Trigonal Sc2TeO6 from first principles

Sc2TeO6 was built from La2TeO6 (R-3) by replacing La by Sc.

Method
The geometry is from PBEsol (VASP, 520 eV cutoff) under symmetry constraints. Single-point runs followed with r2SCAN (VASP). Values from the machine-learned potential MACE-MPA-0 follow a separate relaxation.

Computing times, on virtual CPUs of a shared server
Method | k-points | One run
PBEsol (VASP) | 5×5×5 | 98 s on 1 CPU
r2SCAN (VASP) | 5×5×5 | 5.5 min on 1 CPU
MACE-MPA-0 | n/a | under 1 s on 1 CPU
One run is the wall time to compute the 9-atom cell from scratch, at fixed geometry with those k-points, plus any analysis of its bands, orbitals and charges, which differs between methods.

Spin-orbit coupling is left out of the properties listed below, though the crystal holds Te.

Structure
The crystal is trigonal (R-3). Its primitive cell in extended XYZ format, in Å:
9
Lattice="2.7772 1.6034 4.9315 -2.7772 1.6034 4.9315 0 -3.2068 4.9315" pbc="T T T"
O 1.324 -1.908 8.635
O -2.314 -0.193 8.635
O 0.99 2.101 8.635
O -1.324 1.908 6.159
O -0.99 -2.101 6.159
O 2.314 0.193 6.159
Te 0 0 0
Sc 0 0 2.944
Sc 0 0 11.85

Sc has 6 O at 2.00 to 2.27 Å; Te has 6 O at 1.93 Å.

Properties
Property | Method and value
Band gap (eV) | PBEsol gives 2.79, r2SCAN gives 3.42
Formation energy (eV/atom) | PBEsol gives −2.456, MACE-MPA-0 gives −2.530
Volume per atom (Å³) | PBEsol gives 14.64, MACE-MPA-0 gives 15.14
Bulk modulus (GPa) | MACE-MPA-0 gives 44
Harmonic-mean electron mass (m_e) | PBEsol gives 0.819

In PBEsol the gap is indirect; the valence edge is mainly O p; the conduction edge is mainly Sc d, O p and Te s.

Stability
At 0 K, MACE-MPA-0 finds no imaginary vibration in a supercell of 72 atoms.